Tetragonal Ir2Zn2B from first principles

The starting structure is a calculated one from the Alexandria database (agm002959811).

Method
r2SCAN: meta-GGA DFT (our DFT code), gave the structure
HSE06: hybrid DFT (our DFT code), at the r2SCAN geometry
PBEsol: plane-wave DFT (our DFT code), relaxed for itself
PET-OMat-S: machine-learned potential, relaxed for itself

Computing times, on virtual CPUs of a shared AMD EPYC server
Method | k-points | One run
r2SCAN (our DFT code) | 5×5×7 | 30 s on 1 CPU
r2SCAN (VASP) | 5×5×7 | not given
PBEsol (our DFT code) | 5×5×7 | 13 s on 1 CPU
MS-PBEl (VASP) | 5×5×7 | not given
r2SCAN+SOC (our DFT code) | 5×5×7 | 60 s on 1 CPU
HSE06 (our DFT code) | 5×5×7 | 37 s on 4 CPUs
PET-OMat-S | n/a | under 1 s on 1 CPU
One run is the wall time to compute the 10-atom cell from scratch, at fixed geometry with those k-points, plus any analysis of its bands, orbitals and charges, which differs between methods.

HSE06 tends to make a metal's bands too wide and its moments too large, so a GGA is often nearer to measurement. The density of states is a broadened average over interpolated bands, and can be 20% or more from the value at the Fermi level itself.

Properties
Property | r2SCAN | HSE06 | PBEsol | PET-OMat-S
Formation energy (eV/atom) | −0.301 | n/a | −0.227 | −0.239
Volume per atom (Å³) | 13.31 | n/a | 13.17 | 13.69
Bulk modulus (GPa) | n/a | n/a | 219 | 188
Density of states at E_F (states/eV per atom) | 0.38 | 0.31 | 0.39 | n/a
Shear modulus (GPa) | n/a | n/a | 73 | 67
Debye temperature from elasticity (K) | n/a | n/a | 332 | 320
Highest phonon at Γ (cm⁻¹) | n/a | n/a | 645 | 590

It has no band gap in r2SCAN, and the states at the Fermi level are mainly Ir d. It has none in HSE06 either.

Stability
At 0 K, PBEsol finds no imaginary vibration at the zone centre.

Structure
The crystal is tetragonal (P4/mbm). Its primitive cell in extended XYZ format, in Å:
10
Lattice="5.6769 0 0 0 5.6769 0 0 0 4.1313" pbc="T T T"
B 0 0 0
B 2.838 2.838 0
Zn 1.96 4.798 2.066
Zn 3.717 0.879 2.066
Zn 0.879 1.96 2.066
Zn 4.798 3.717 2.066
Ir 0.932 3.77 0
Ir 4.745 1.907 0
Ir 1.907 0.932 0
Ir 3.77 4.745 0